Relaxed structures: Ti3Co2Cu3

In Ti3Co2Cu3, every Ti atom was replaced by Zr, Mo, Ta or W. Each began in the structure of Ti3Co2Cu3, and the atoms and the lattice relaxed within its symmetry.

Ti3Co2Cu3 (P-62m), relaxed in PBEsol (GPAW):
{"group": "P-62m", "cell": {"a": 6.501, "c": 2.846}, "sites": [["Co", "2d", "1/3", "2/3", 0.5], ["Cu", "3g", 0, 0.2238, 0.5], ["Ti", "3f", 0, 0.5819, 0]]}

Zr3Co2Cu3 (P-62m), relaxed in PBEsol (GPAW):
{"group": "P-62m", "cell": {"a": 6.555, "c": 3.277}, "sites": [["Co", "2d", "1/3", "2/3", 0.5], ["Cu", "3g", 0, 0.2261, 0.5], ["Zr", "3f", 0, 0.5911, 0]]}

Mo3Co2Cu3 (P-62m), relaxed in PBEsol (GPAW):
{"group": "P-62m", "cell": {"a": 6.782, "c": 2.606}, "sites": [["Co", "2d", "1/3", "2/3", 0.5], ["Cu", "3g", 0, 0.2291, 0.5], ["Mo", "3f", 0, 0.5945, 0]]}

Ta3Co2Cu3 (P-62m), relaxed in PBEsol (GPAW):
{"group": "P-62m", "cell": {"a": 6.453, "c": 3.077}, "sites": [["Co", "2d", "1/3", "2/3", 0.5], ["Cu", "3g", 0, 0.2316, 0.5], ["Ta", "3f", 0, 0.5888, 0]]}

W3Co2Cu3 (P-62m), relaxed in PBEsol (GPAW):
{"group": "P-62m", "cell": {"a": 6.795, "c": 2.629}, "sites": [["Co", "2d", "1/3", "2/3", 0.5], ["Cu", "3g", 0, 0.2295, 0.5], ["W", "3f", 0, 0.5956, 0]]}

W3Co2Cu3 (P-62m), held on the lattice of Ti3Co2Cu3, relaxed in r2SCAN (VASP):
{"group": "P-62m", "cell": {"a": 6.547, "c": 2.854}, "sites": [["Co", "2d", "1/3", "2/3", 0.5], ["Cu", "3g", 0, 0.2312, 0.5], ["W", "3f", 0, 0.5907, 0]]}

W3Co2Cu3 (P-62m), held on the lattice of Ti3Co2Cu3, relaxed in PBEsol (GPAW):
{"group": "P-62m", "cell": {"a": 6.501, "c": 2.846}, "sites": [["Co", "2d", "1/3", "2/3", 0.5], ["Cu", "3g", 0, 0.2321, 0.5], ["W", "3f", 0, 0.5931, 0]]}
